Relaxed structures: LaS

In LaS, every La atom was replaced by Y, Ce or Gd. Each began in the structure of LaS, and the atoms and the lattice relaxed within its symmetry.

CeS (Fm-3m), held on the lattice of LaS, spin-polarized, relaxed in PBEsol (VASP):
{"group": "Fm-3m", "cell": {"a": 5.803}, "sites": [["Ce", "4a", 0, 0, 0], ["S", "4b", 0, 0, 0.5]]}
